Relaxed structures: Cd5HgO6

In Cd5HgO6, one Cd atom in 15 (site 2 of 3) was replaced by Zn, Ga or Au. All runs used one cell of 36 atoms, in which the atoms and the lattice relaxed.

Zn substituting for Cd (site 2 of 3) in Cd5HgO6 (C2/m), 1 in 15, relaxed in r2SCAN:
36
Lattice="-0.9325 -4.996 -5.4313 -0.9325 4.996 -5.4313 7.7468 0 -5.4228" pbc="T T T"
Cd 4.902 -1.642 -13.571
Cd 4.902 1.655 -13.571
O 5.93 -0.009 -12.271
O 5.829 -3.267 -12.242
O 5.834 3.292 -12.216
Hg -1.847 -0.004 -10.861
Hg 3.903 -0.004 -10.859
Cd 1.028 1.638 -10.86
O 1.947 -3.219 -9.551
O 4.902 -1.704 -9.495
O 1.89 -0.068 -9.519
O -0.887 1.706 -9.469
O 4.906 1.729 -9.469
O 2.005 3.281 -9.494
O 4.806 4.987 -9.44
Cd 2.927 -1.653 -8.168
Cd 0.067 -0.009 -8.159
Cd 5.834 0.002 -8.14
Cd 2.929 1.654 -8.132
Cd 0.061 3.343 -8.121
Cd 2.922 4.987 -8.129
O 3.876 -3.29 -6.819
O 0.983 -1.715 -6.795
O 3.953 0 -6.844
O 1.098 4.928 -6.769
O 1.042 1.777 -6.737
O 3.741 3.296 -6.7
Cd -0.926 -1.666 -5.424
Cd 4.847 -1.666 -5.433
Hg 1.961 0.009 -5.428
Cd -0.907 1.676 -5.43
Cd 4.828 1.676 -5.427
Zn 1.961 3.307 -5.428
O 0.18 3.296 -4.157
O -0.032 0 -4.013
Cd 0.992 1.654 -2.725

Zn substituting for Cd (site 2 of 3) in Cd5HgO6 (C2/m), 1 in 15, relaxed in PBEsol:
36
Lattice="-0.9258 -4.9771 -5.4116 -0.9258 4.9771 -5.4116 7.7292 0 -5.4096" pbc="T T T"
Cd 4.898 -1.635 -13.527
Cd 4.898 1.649 -13.527
O 5.824 -3.255 -12.202
O 5.924 -0.008 -12.234
O 5.828 3.281 -12.175
Hg -1.835 -0.004 -10.82
Hg 3.902 -0.004 -10.825
Cd 1.033 1.631 -10.823
O 1.946 -3.208 -9.521
O 4.893 -1.696 -9.468
O 1.89 -0.071 -9.488
O 2.004 3.269 -9.466
O 4.898 1.722 -9.441
O 4.798 4.969 -9.409
Cd 2.926 -1.647 -8.141
Cd 0.073 -0.008 -8.129
Cd 5.824 0.002 -8.116
Cd 2.927 1.647 -8.109
Cd 0.067 3.33 -8.092
Cd 2.919 4.969 -8.105
O 3.872 -3.279 -6.798
O 0.989 -1.708 -6.768
O 3.947 0 -6.826
O 1.047 1.769 -6.713
O 3.733 3.285 -6.675
O 1.102 4.906 -6.746
Cd -0.919 -1.658 -5.404
Cd 4.838 -1.658 -5.418
Hg 1.959 0.01 -5.411
Cd -0.9 1.669 -5.409
Cd 4.818 1.669 -5.413
Zn 1.959 3.299 -5.411
O 0.185 3.285 -4.146
O 0.046 -3.279 -4.024
O -0.028 0 -3.996
Cd 0.992 1.647 -2.713

Ga substituting for Cd (site 2 of 3) in Cd5HgO6 (C2/m), 1 in 15, relaxed in r2SCAN:
36
Lattice="-0.9276 -5.0032 -5.4272 -0.9276 5.0032 -5.4272 7.7829 0 -5.4318" pbc="T T T"
O 3.872 -0.007 -14.841
Cd 4.94 -1.618 -13.572
Cd 4.94 1.666 -13.572
O 5.856 -3.238 -12.268
O 6.007 -0.007 -12.303
O 5.87 3.304 -12.209
Hg 6.852 -4.986 -10.867
Cd 1.048 1.64 -10.856
Hg 3.955 0.017 -10.849
O 1.9 -3.128 -9.625
O 1.834 -0.191 -9.606
O 4.937 -1.699 -9.508
O -0.865 1.699 -9.459
O 2.039 3.256 -9.474
O 4.951 1.765 -9.448
Cd 2.956 -1.661 -8.17
Cd 0.082 -0.025 -8.174
Cd 5.867 0.007 -8.145
Cd 2.968 1.666 -8.12
Cd 0.068 3.342 -8.115
Cd 2.942 4.978 -8.111
O 3.96 0.011 -6.864
O 3.889 -3.304 -6.826
O 0.985 -1.747 -6.811
O 1.125 1.875 -6.66
O 1.19 4.812 -6.679
O 3.646 3.296 -6.587
Cd -0.916 -1.666 -5.417
Cd 4.868 -1.666 -5.441
Hg 1.976 -0.017 -5.429
Cd -0.904 1.676 -5.434
Cd 4.856 1.676 -5.423
Ga 1.976 3.317 -5.429
O 0.306 3.296 -4.271
O -0.009 0.011 -3.993
Cd 0.983 1.666 -2.737

Ga substituting for Cd (site 2 of 3) in Cd5HgO6 (C2/m), 1 in 15, relaxed in PBEsol:
36
Lattice="-0.9235 -4.9854 -5.409 -0.9235 4.9854 -5.409 7.7571 0 -5.4149" pbc="T T T"
O 3.862 -0.007 -14.793
Cd 4.925 -1.612 -13.527
O 5.988 -0.007 -12.262
O 5.839 -3.229 -12.227
O 5.853 3.295 -12.166
Hg 6.831 -4.969 -10.831
Hg 3.942 0.016 -10.815
Cd 1.046 1.635 -10.82
O 1.895 -3.123 -9.588
O 1.83 -0.187 -9.57
O 4.921 -1.69 -9.479
O -0.864 1.69 -9.429
O 4.935 1.757 -9.419
O 2.032 3.246 -9.447
Cd 5.849 -3.324 -8.118
Cd 2.948 -1.655 -8.141
Cd 0.083 -0.024 -8.143
Cd 5.849 0.007 -8.118
Cd 2.96 1.659 -8.097
Cd 0.068 3.33 -8.09
Cd 2.933 4.962 -8.088
O 3.881 -3.295 -6.802
O 0.984 -1.739 -6.784
O 3.946 0.011 -6.842
O 1.186 4.798 -6.661
O 1.121 1.863 -6.643
O 3.643 3.286 -6.566
Cd -0.912 -1.66 -5.399
Cd 4.852 -1.66 -5.423
Hg 1.97 -0.015 -5.411
Cd -0.902 1.669 -5.415
Cd 4.842 1.669 -5.407
Ga 1.97 3.307 -5.411
O 0.297 3.286 -4.256
O -0.006 0.011 -3.98
Cd 0.98 1.659 -2.725

Au substituting for Cd (site 2 of 3) in Cd5HgO6 (C2/m), 1 in 15, relaxed in r2SCAN:
36
Lattice="-0.8442 -4.9858 -5.4633 -0.8442 4.9858 -5.4633 8.0379 0 -5.6304" pbc="T T T"
Cd 5.291 -1.658 -13.797
Cd 5.291 1.61 -13.797
Cd 2.367 -0.037 -13.704
O 3.576 -1.672 -12.483
O 6.455 0.045 -12.491
O 6.19 3.24 -12.47
O 6.331 -3.383 -12.417
O 0.569 -0.173 -12.28
Cd 4.252 -3.318 -11.053
Hg 4.262 -0.012 -11.066
Cd 7.175 1.668 -11.079
Hg 7.165 4.974 -11.066
Au 1.272 -1.625 -10.982
O 2.036 -3.068 -9.747
O 5.236 -1.746 -9.662
O 1.976 -0.173 -9.684
O 5.096 1.603 -9.715
O 2.267 3.265 -9.584
O -0.635 1.729 -9.535
Cd 3.196 -1.636 -8.298
Cd 0.177 -0.037 -8.26
Cd 6.135 -0.029 -8.334
Cd 3.227 1.695 -8.255
O 4.024 -3.257 -6.966
O 4.167 0.034 -7.024
O 1.122 -1.721 -6.917
O 1.353 1.918 -6.754
Cd 5.071 -1.663 -5.595
Cd 2.117 -3.298 -5.519
Hg 2.117 -0.045 -5.519
Cd -0.838 -1.663 -5.443
O 5.816 0.045 -4.178
O 0.066 0.034 -4.014
O -0.187 3.313 -4.018
Cd 1.006 1.695 -2.783
Cd 1.037 -1.636 -2.74

Au substituting for Cd (site 2 of 3) in Cd5HgO6 (C2/m), 1 in 15, relaxed in PBEsol:
36
Lattice="-0.849 -4.974 -5.4439 -0.849 4.974 -5.4439 7.997 0 -5.5971" pbc="T T T"
Cd 5.249 -1.654 -13.737
Cd 5.249 1.6 -13.737
Cd 2.335 -0.039 -13.641
O 6.303 -3.385 -12.36
O 3.559 -1.663 -12.415
O 6.421 0.046 -12.436
O 6.14 3.228 -12.414
O 0.553 -0.185 -12.225
Cd 4.22 -3.313 -10.999
Hg 4.228 -0.01 -11.014
Cd 7.127 1.661 -11.031
Hg 7.119 4.964 -11.017
Au 1.251 -1.624 -10.939
O 2 -3.055 -9.709
O 1.948 -0.185 -9.653
O 5.045 1.589 -9.67
O 5.208 -1.746 -9.617
O -0.639 1.728 -9.501
O 2.245 3.26 -9.544
Cd 3.174 -1.63 -8.262
Cd 6.098 -0.031 -8.293
Cd 0.166 -0.039 -8.237
Cd 3.201 1.698 -8.213
O 4.136 0.039 -6.991
O 3.989 -3.246 -6.933
O 1.106 -1.714 -6.89
O 1.35 1.919 -6.724
Cd 5.041 -1.659 -5.565
Cd 2.1 -3.286 -5.495
Hg 2.1 -0.046 -5.495
Cd -0.842 -1.659 -5.425
O 5.775 0.046 -4.151
O 0.063 0.039 -3.999
O -0.209 3.311 -4.019
Cd 0.998 1.698 -2.777
Cd 1.025 -1.63 -2.727
